Crystal record: Ta3NbSe10 (Cm)

This crystal was derived from Ta3NbO10 (Cm; itself made from Ta2O5 by substitution) by replacing O by Se.

We optimised the atoms and lattice with plane-wave PBEsol in VASP, keeping the symmetry. For comparison we relaxed it with the machine-learned potential MACE-MPA-0.

Computing times, on virtual CPUs of a shared server
Method | k-points | One run
PBEsol (VASP) | 4×4×3 | 4.1 min on 4 CPUs
SCAN (VASP) | 4×4×3 | 7.8 min on 4 CPUs
PBEsol0 (VASP) | 2×2×2 | 6.6 min on 8 CPUs
MACE-MPA-0 | n/a | under 1 s on 1 CPU
One run is the wall time to compute the 14-atom cell from scratch, at fixed geometry with those k-points, plus any analysis of its bands, orbitals and charges, which differs between methods.

A machine-learned potential finds that this structure, once disturbed, distorts and gains at least 130 meV per atom.

Property | PBEsol | MACE-MPA-0
Formation energy (eV/atom) | −0.370 | −0.432
Volume per atom (Å³) | 27.49 | 28.25

It has no band gap in PBEsol.

At 0 K, MACE-MPA-0 finds it unstable, with imaginary vibration at the zone centre (down to 47i cm⁻¹).

The crystal is monoclinic, Cm (No. 8), with a = 10.177 Å, b = 9.907 Å, c = 8.045 Å, β = 108.4°. Its sites are Se 4b (0.0785, 0.252, 0.836), 4b (0.4209, 0.252, 0.163), 2a (0.3327, 0, 0.855), 2a (0.6776, 0, 0.189), 2a (0.0171, 0, 0.492), 2a (0.8247, 0, 0.815), 2a (0.1657, 0, 0.145), 2a (0.4841, 0, 0.508); Nb 2a (0.5800, 0, 0.841); Ta 2a (0.0676, 0, 0.802), 2a (0.9177, 0, 0.158), 2a (0.4341, 0, 0.198). Ta has 6 Se at 2.38 to 2.63 Å; Nb has 6 Se at 2.46 to 2.66 Å.